Relaxed structures: SnTe

Biaxial strain was applied to SnTe in the (0001) plane. Positive strain is tensile. The atoms and the rest of the lattice relaxed, so that the only stress is the imposed one.

SnTe (R-3m), relaxed in optPBE-vdW (VASP):
{"group": "R-3m", "cell": {"a": 4.38, "c": 26.018}, "sites": [["Sn", "6c", 0, 0, 0.1223], ["Te", "6c", 0, 0, 0.3945]]}

SnTe (R-3m), relaxed in optB88-vdW (CP2K):
{"group": "R-3m", "cell": {"a": 4.402, "c": 25.902}, "sites": [["Sn", "6c", 0, 0, 0.1204], ["Te", "6c", 0, 0, 0.392]]}

SnTe (R-3m), -0.75% biaxial strain in the (0001) plane, relaxed in r2SCAN+rVV10 (our DFT code):
{"group": "R-3m", "cell": {"a": 4.265, "c": 25.391}, "sites": [["Sn", "6c", 0, 0, 0.1246], ["Te", "6c", 0, 0, 0.3956]]}

SnTe (R-3m), -0.75% biaxial strain in the (0001) plane, relaxed in rVV10 (our DFT code):
{"group": "R-3m", "cell": {"a": 4.377, "c": 25.235}, "sites": [["Sn", "6c", 0, 0, 0.1212], ["Te", "6c", 0, 0, 0.3912]]}

SnTe (R-3m), -0.75% biaxial strain in the (0001) plane, relaxed in optPBE-vdW (VASP):
{"group": "R-3m", "cell": {"a": 4.347, "c": 26.306}, "sites": [["Sn", "6c", 0, 0, 0.1226], ["Te", "6c", 0, 0, 0.3948]]}

SnTe (R-3m), -0.75% biaxial strain in the (0001) plane, relaxed in optB88-vdW (CP2K):
{"group": "R-3m", "cell": {"a": 4.369, "c": 26.176}, "sites": [["Sn", "6c", 0, 0, 0.1205], ["Te", "6c", 0, 0, 0.3922]]}

SnTe (R-3m), +0.75% biaxial strain in the (0001) plane, relaxed in r2SCAN+rVV10 (our DFT code):
{"group": "R-3m", "cell": {"a": 4.33, "c": 24.947}, "sites": [["Sn", "6c", 0, 0, 0.1242], ["Te", "6c", 0, 0, 0.3952]]}

SnTe (R-3m), +0.75% biaxial strain in the (0001) plane, relaxed in rVV10 (our DFT code):
{"group": "R-3m", "cell": {"a": 4.443, "c": 24.747}, "sites": [["Sn", "6c", 0, 0, 0.1208], ["Te", "6c", 0, 0, 0.3907]]}

SnTe (R-3m), +0.75% biaxial strain in the (0001) plane, relaxed in optPBE-vdW (VASP):
{"group": "R-3m", "cell": {"a": 4.413, "c": 25.749}, "sites": [["Sn", "6c", 0, 0, 0.1221], ["Te", "6c", 0, 0, 0.3941]]}

SnTe (R-3m), +0.75% biaxial strain in the (0001) plane, relaxed in optB88-vdW (CP2K):
{"group": "R-3m", "cell": {"a": 4.435, "c": 25.633}, "sites": [["Sn", "6c", 0, 0, 0.1202], ["Te", "6c", 0, 0, 0.3917]]}

SnTe (R-3m), +1.5% biaxial strain in the (0001) plane, relaxed in r2SCAN+rVV10 (our DFT code):
{"group": "R-3m", "cell": {"a": 4.362, "c": 24.709}, "sites": [["Sn", "6c", 0, 0, 0.1239], ["Te", "6c", 0, 0, 0.3949]]}

SnTe (R-3m), +1.5% biaxial strain in the (0001) plane, relaxed in rVV10 (our DFT code):
{"group": "R-3m", "cell": {"a": 4.476, "c": 24.513}, "sites": [["Sn", "6c", 0, 0, 0.1206], ["Te", "6c", 0, 0, 0.3905]]}

SnTe (R-3m), +1.5% biaxial strain in the (0001) plane, relaxed in optPBE-vdW (VASP):
{"group": "R-3m", "cell": {"a": 4.446, "c": 25.475}, "sites": [["Sn", "6c", 0, 0, 0.1218], ["Te", "6c", 0, 0, 0.3938]]}

SnTe (R-3m), +1.5% biaxial strain in the (0001) plane, relaxed in optB88-vdW (CP2K):
{"group": "R-3m", "cell": {"a": 4.468, "c": 25.372}, "sites": [["Sn", "6c", 0, 0, 0.12], ["Te", "6c", 0, 0, 0.3914]]}

SnTe (R-3m), +1.5% biaxial strain in the (0001) plane, other dimensions held, relaxed in r2SCAN+rVV10 (our DFT code):
{"group": "R-3m", "cell": {"a": 4.362, "c": 25.184}, "sites": [["Sn", "6c", 0, 0, 0.1243], ["Te", "6c", 0, 0, 0.3963]]}

SnTe (R-3m), +1.5% biaxial strain in the (0001) plane, other dimensions held, relaxed in rVV10 (our DFT code):
{"group": "R-3m", "cell": {"a": 4.476, "c": 24.988}, "sites": [["Sn", "6c", 0, 0, 0.1206], ["Te", "6c", 0, 0, 0.3914]]}

SnTe (R-3m), +1.5% biaxial strain in the (0001) plane, other dimensions held, relaxed in optPBE-vdW (VASP):
{"group": "R-3m", "cell": {"a": 4.446, "c": 26.027}, "sites": [["Sn", "6c", 0, 0, 0.1222], ["Te", "6c", 0, 0, 0.3952]]}

SnTe (R-3m), +1.5% biaxial strain in the (0001) plane, other dimensions held, relaxed in optB88-vdW (CP2K):
{"group": "R-3m", "cell": {"a": 4.468, "c": 25.895}, "sites": [["Sn", "6c", 0, 0, 0.12], ["Te", "6c", 0, 0, 0.3924]]}
